Crystal record: W3Tc (Pm-3n)

W3Tc was modelled from W3Re (Pm-3n) by replacing Re by Tc.

The geometry is from PBEsol (Quantum ESPRESSO, 50 Ry cutoff) under symmetry constraints. Values from the machine-learned potential MACE-MPA-0 follow a separate relaxation.

Computing times, on virtual CPUs of a shared server
Method | k-points | One run
PBEsol (Quantum ESPRESSO) | 8×8×8 | 1.7 min on 6 CPUs
r2SCAN (VASP) | 8×8×8 | not given
MACE-MPA-0 | n/a | under 1 s on 1 CPU
One run is the wall time to compute the 8-atom cell from scratch, at fixed geometry with those k-points, plus any analysis of its bands, orbitals and charges, which differs between methods.

The density of states is a broadened average over interpolated bands, and can be 20% or more from the value at the Fermi level itself.

Cubic, Pm-3n (No. 223), with a = 4.979 Å
W 6c (0, 1/2, 1/4)
Tc 2a (0, 0, 0)

Property | Method and value
Formation energy (eV/atom) | PBEsol gives 0.056, MACE-MPA-0 gives 0.065
Volume per atom (Å³) | PBEsol gives 15.43, MACE-MPA-0 gives 15.40
Bulk modulus (GPa) | MACE-MPA-0 gives 354
Density of states at E_F (states/eV per atom) | PBEsol gives 0.86

It has no band gap in PBEsol, and the states at the Fermi level are mainly W d and Tc d.

At 0 K, MACE-MPA-0 finds no imaginary vibration in a supercell of 64 atoms. In PBEsol it is unstable against its elements.